Relaxed structures: Bi2Sb2Se3Te3

In Bi2Sb2Se3Te3, every Bi atom was replaced by Ga or As. Each began in the structure of Bi2Sb2Se3Te3, and the atoms and the lattice relaxed within its symmetry.

Bi2Sb2Se3Te3 (C2/m), relaxed in LDA (CP2K):
{"group": "C2/m", "cell": {"a": 19.71, "b": 4.192, "c": 7.225, "beta": 96.49}, "sites": [["Bi", "4i", 0.0973, 0, 0.69], ["Sb", "4i", 0.1, 0.5, 0.1929], ["Se", "2d", 0, 0.5, 0.5], ["Se", "4i", 0.1738, 0.5, 0.8922], ["Te", "2a", 0, 0, 0], ["Te", "4i", 0.1908, 0, 0.3773]]}

Ga2Sb2Se3Te3 (C2/m), unstable to distortion according to a learned potential, relaxed in LDA (CP2K):
{"group": "C2/m", "cell": {"a": 19.627, "b": 3.959, "c": 6.872, "beta": 93.2}, "sites": [["Ga", "4i", 0.0912, 0, 0.6879], ["Sb", "4i", 0.0981, 0.5, 0.1906], ["Se", "2d", 0, 0.5, 0.5], ["Se", "4i", 0.159, 0.5, 0.8473], ["Te", "2a", 0, 0, 0], ["Te", "4i", 0.1833, 0, 0.3971]]}

As2Sb2Se3Te3 (C2/m), unstable to distortion according to a learned potential, relaxed in LDA (CP2K):
{"group": "C2/m", "cell": {"a": 19.836, "b": 4.013, "c": 6.91, "beta": 93.3}, "sites": [["As", "4i", 0.0896, 0, 0.679], ["Sb", "4i", 0.097, 0.5, 0.1905], ["Se", "2d", 0, 0.5, 0.5], ["Se", "4i", 0.1594, 0.5, 0.8404], ["Te", "2a", 0, 0, 0], ["Te", "4i", 0.1854, 0, 0.3873]]}
